Tetragonal Ni2Au3Al3 from first principles

This crystal was derived from Ni2Cu3Al3 (P4mm; itself made from Cu by substitution) by replacing Cu by Au.

How was it computed?
The DFT code relaxed the cell in PBEsol, with the DFT code's soft PAW datasets, plane waves to 420 eV, Gaussian smearing of 0.1 eV. A copy was also relaxed with the machine-learned potential MACE-MPA-0.

Computing times, on virtual CPUs of a shared Intel Xeon (Granite Rapids) server
Method | k-points | One run
PBEsol | 12×12×4 | 1.7 min on 2 CPUs
r2SCAN | 12×12×4 | 86 s on 2 CPUs
MACE-MPA-0 | n/a | under 1 s on 1 CPU
One run is the wall time to compute the 8-atom cell from scratch, at fixed geometry with those k-points, plus any analysis of its bands, orbitals and charges, which differs between methods.

The density of states is a broadened average over interpolated bands, and can be 20% or more from the value at the Fermi level itself. The properties listed below are for a state with no moment on Ni.

Where are the atoms?
The crystal is tetragonal (P4mm). Its primitive cell in JSON:
{"lattice_angstrom": [[3.2499, 0.0, 0.0], [0.0, 3.2499, 0.0], [0.0, 0.0, 10.9008]], "species": ["Al", "Al", "Al", "Ni", "Ni", "Au", "Au", "Au"], "fractional": [[0.0, 0.0, 0.0005], [0.0, 0.0, 0.4958], [0.5, 0.5, 0.6403], [0.0, 0.0, 0.2548], [0.0, 0.0, 0.7212], [0.5, 0.5, 0.1303], [0.5, 0.5, 0.3853], [0.5, 0.5, 0.8718]]}

What is known of its stability?
At 0 K, MACE-MPA-0 finds it unstable, with imaginary vibration in a supercell of 32 atoms (down to 32i cm⁻¹).

What does the calculation predict?
Method | Formation energy (eV/atom) | Volume per atom (Å³) | Bulk modulus (GPa) | Density of states at E_F (states/eV per atom)
PBEsol | −0.329 | 14.39 | n/a | 0.38
MACE-MPA-0 | −0.302 | 15.02 | 129 | n/a

It has no band gap in PBEsol. The force field EAM has no result, as it relaxes the parent to another structure.